Crystal record: Ta4W2CN5 (Pm)

This crystal was modelled from Ta4Nb2CN5 (Pm; itself made from TaN by substitution) by replacing Nb by W.

How was it computed?
Structure relaxed by PBE in the program VASP. Relaxed separately: the machine-learned potential PET-OMat-S.

Computing times, on virtual CPUs of a shared server
Method | k-points | One run
PBE (VASP) | 6×10×3 | 3.3 min on 2 CPUs
r2SCAN (VASP) | 6×10×3 | 4.6 min on 4 CPUs
PET-OMat-S | n/a | under 1 s on 1 CPU
One run is the wall time to compute the 12-atom cell from scratch, at fixed geometry with those k-points, plus any analysis of its bands, orbitals and charges, which differs between methods.

The density of states is a broadened average over interpolated bands, and can be 20% or more from the value at the Fermi level itself. The formation energy's elemental references include diamond-cubic C.

Where are the atoms?
The crystal is monoclinic (Pm). Its primitive cell in fractional coordinates:
a, b, c = 5.199, 2.901, 9.099 Å; α, β, γ = 90°, 90.16°, 90°
C 0.3854 0 0.0047
N 0.8057 0 0.192
N 0.3066 0 0.3049
N 0.3053 0 0.6955
N 0.8098 0 0.8051
N 0.894 0 0.4982
W 0.9955 0 0
W 0.4949 0.5 0.1659
Ta 0.0007 0.5 0.3323
Ta 0.5006 0 0.5002
Ta 0.0018 0.5 0.6656
Ta 0.4997 0.5 0.8355

What is known of its stability?
At 0 K, PET-OMat-S finds no imaginary vibration in a supercell of 48 atoms.

What does the calculation predict?
Property | PBE | PET-OMat-S
Formation energy (eV/atom) | −0.772 | −0.801
Volume per atom (Å³) | 11.44 | 11.40
Bulk modulus (GPa) | n/a | 320
Density of states within 0.4 eV of E_F (states/eV per atom) | 0.27 | n/a

It has no band gap in PBE, and the states at the Fermi level are mainly W d and Ta d. Local-orbital PBEsol in the program SIESTA disagrees on the formation energy, giving −1.134 eV/atom.